Tetragonal DyNi12Tl3 from first principles

The starting structure is that of HfNi12Al3 (P4/mmm), with Hf replaced by Dy, and Al replaced by Tl.

Method
VASP relaxed the atoms and the lattice in PBE, with PBE PAW potentials (Ni_pv, Dy_3, Tl_d), a 520 eV cutoff, Gaussian smearing of 0.1 eV and 7×7×2 k-points along the computed cell's own vectors. The spins are collinear and spin–orbit coupling is left out, so no moment has an orbital part. An atom's moment is the part within a sphere round it, so the atoms' moments needn't add up to the cell's. In a test, a search of spin orders like the one below ended with antiparallel spins for three in four known antiferromagnets, and with parallel ones for seven in eight ferromagnets.

Computing times, on virtual CPUs of a shared Intel Xeon server
Method | k-points | Work | Runs | Total CPU time
PBE (VASP) | 7×7×2 | 1 cell of 16 atoms, relaxed | 5 | 4.4 h
A total includes any relaxation, mostly from another method's geometry, and further runs for band edges, spin states, other properties or references, whose cells and meshes can differ.

The 4f electrons of Dy are frozen in the core, as in Dy³⁺, so no computed moment includes theirs. By Hund's rules the free ion has 10 μB, from spin and orbit together, and a crystal's field can lower that. The PBE formation energy is against the pure elements, each relaxed by the same method, and has no fitted corrections. In a test on known compounds, such values lay typically 0.05 eV per atom from measured enthalpies, and over 0.18 in one case of ten.

Structure
The crystal is tetragonal (P4/mmm). Its 16-atom cell in fractional coordinates:
a, b, c = 3.802, 3.802, 15.147 Å; α, β, γ = 90°, 90°, 90°
Ni 0.5 0.5 0
Ni 0.5 0.5 0.2514
Ni 0.5 0.5 0.5
Ni 0.5 0.5 0.7486
Ni 0.5 0 0.1288
Ni 0.5 0 0.3759
Ni 0.5 0 0.6241
Ni 0.5 0 0.8712
Ni 0 0.5 0.1288
Ni 0 0.5 0.3759
Ni 0 0.5 0.6241
Ni 0 0.5 0.8712
Dy 0 0 0
Tl 0 0 0.2525
Tl 0 0 0.5
Tl 0 0 0.7475

Spin moments in μB, without the 4f electrons of Dy, in the same order of atoms:
PBE: 0.16 0.28 0.27 0.28 0.22 0.27 0.27 0.22 0.22 0.27 0.27 0.22 −0.07 −0.02 −0.02 −0.02

Results
Net spin moment of the 16-atom cell, without the 4f electrons of Dy: PBE gives 2.62 μB
Formation energy: PBE gives 0.108 eV/atom
Volume: PBE gives 13.68 Å³ per atom

In PBE the state given has parallel spins, and no gap or one of under 0.1 eV. Its spins started with sizes of 1.5 μB on Ni. The crystal was first relaxed from a start with parallel spins, and two other patterns of signs were then tried at that geometry. The first state is the one given. The nearest other had no atom with a moment of 0.1 μB or more, with a net moment of 0.00 μB for this cell, and lay 7 meV per atom of Ni above it. So small a difference leaves the true order open. The relaxation kept the symmetry of the atoms and their starting spins. Any distortions of under 0.02 Å were then averaged out.

As the formation energy is positive, the crystal is unstable against its elements in this method.